Relaxed structures: ZrCo6Ge6

In ZrCo6Ge6, one Ge atom in 18 (site 3 of 3) was replaced by Si, Pb or Bi. All runs used one cell of 39 atoms, in which the atoms and the lattice relaxed.

ZrCo6Ge6 (P-31m), relaxed in PBE:
{"group": "P-31m", "cell": {"a": 5.066, "c": 7.771}, "sites": [["Co", "6k", 0, 0.4992, 0.2498], ["Ge", "2c", "1/3", "2/3", 0], ["Ge", "2d", "1/3", "2/3", 0.5], ["Ge", "2e", 0, 0, 0.3401], ["Zr", "1a", 0, 0, 0]]}

Si substituting for Ge (site 3 of 3) in ZrCo6Ge6 (P-31m), 1 in 18, relaxed in PBE:
{"group": "R32", "cell": {"a": 8.763, "c": 23.26}, "sites": [["Co", "18f", 0.0009, 0.1672, 0.7494], ["Co", "18f", 0.0022, 0.1662, 0.419], ["Co", "18f", 0.0042, 0.169, 0.0833], ["Ge", "3a", 0, 0, 0], ["Ge", "6c", 0, 0, 0.1669], ["Ge", "6c", 0, 0, 0.3344], ["Ge", "9d", 0, 0.3341, 0], ["Ge", "9e", 0, 0.3347, 0.5], ["Ge", "18f", 0.0004, 0.6657, 0.3867], ["Si", "3b", 0, 0, 0.5], ["Zr", "9e", 0, 0.6702, 0.5]]}

Pb substituting for Ge (site 3 of 3) in ZrCo6Ge6 (P-31m), 1 in 18, relaxed in PBE:
{"group": "R32", "cell": {"a": 8.829, "c": 23.524}, "sites": [["Co", "18f", 0.0012, 0.1712, 0.9109], ["Co", "18f", 0.0019, 0.167, 0.4162], ["Co", "18f", 0.0041, 0.1686, 0.2516], ["Ge", "3b", 0, 0, 0.5], ["Ge", "6c", 0, 0, 0.1693], ["Ge", "6c", 0, 0, 0.3337], ["Ge", "9d", 0, 0.3314, 0], ["Ge", "9e", 0, 0.3289, 0.5], ["Ge", "18f", 0.0006, 0.6699, 0.1135], ["Pb", "3a", 0, 0, 0], ["Zr", "9d", 0, 0.6546, 0]]}

Bi substituting for Ge (site 3 of 3) in ZrCo6Ge6 (P-31m), 1 in 18, relaxed in PBE:
{"group": "R32", "cell": {"a": 8.839, "c": 23.516}, "sites": [["Bi", "3a", 0, 0, 0], ["Co", "18f", 0.0007, 0.1712, 0.9112], ["Co", "18f", 0.0013, 0.1667, 0.4162], ["Co", "18f", 0.0027, 0.1678, 0.2514], ["Ge", "3b", 0, 0, 0.5], ["Ge", "6c", 0, 0, 0.169], ["Ge", "6c", 0, 0, 0.3336], ["Ge", "9d", 0, 0.3353, 0], ["Ge", "9e", 0, 0.3288, 0.5], ["Ge", "18f", 0.0003, 0.6688, 0.1135], ["Zr", "9d", 0, 0.6568, 0]]}
